GeIn2Te4 (R3m)

The starting structure is that of GeSb2Te4 (R3m), with Sb replaced by In.

Method
The geometry is from r2SCAN+rVV10 (VASP, 500 eV cutoff) under symmetry constraints. Values from rev-vdW-DF2 (VASP) follow a separate relaxation.

Computing times, on virtual CPUs of a shared AMD EPYC server
Method | k-points | One run
r2SCAN+rVV10 (VASP) | 9×9×9 | 3.2 min on 16 CPUs
rev-vdW-DF2 (VASP) | 9×9×9 | 2.4 min on 6 CPUs
r2SCAN+rVV10 (VASP, second run) | 9×9×9 | 5.8 min on 6 CPUs
One run is the wall time to compute the 7-atom cell from scratch, at fixed geometry with those k-points, plus any analysis of its bands, orbitals and charges, which differs between methods.

The density of states is a broadened average over interpolated bands, and can be 20% or more from the value at the Fermi level itself. The k-mesh alone can make changes of about 3% in the density of states, so its trend here is hardly resolved.

Structure
data_GeIn2Te4
_symmetry_space_group_name_H-M 'R3m'
_symmetry_Int_Tables_number 160
_cell_length_a 4.207
_cell_length_b 4.207
_cell_length_c 40.981
_cell_angle_alpha 90
_cell_angle_beta 90
_cell_angle_gamma 120
loop_
_atom_site_label
_atom_site_fract_x
_atom_site_fract_y
_atom_site_fract_z
Ge1 0 0 0.5727
In1 0 0 0.4262
In2 0 0 0.998
Te1 0 0 0.8715
Te2 0 0 0.1298
Te3 0 0 0.7101
Te4 0 0 0.2916

Properties
Formation energy (eV/atom): r2SCAN+rVV10 gives −0.285, rev-vdW-DF2 gives −0.211
Volume per atom (Å³): r2SCAN+rVV10 gives 29.92, rev-vdW-DF2 gives 29.96
Density of states at E_F (states/eV per atom): r2SCAN+rVV10 gives 0.21, rev-vdW-DF2 gives 0.26

It has no band gap in r2SCAN+rVV10.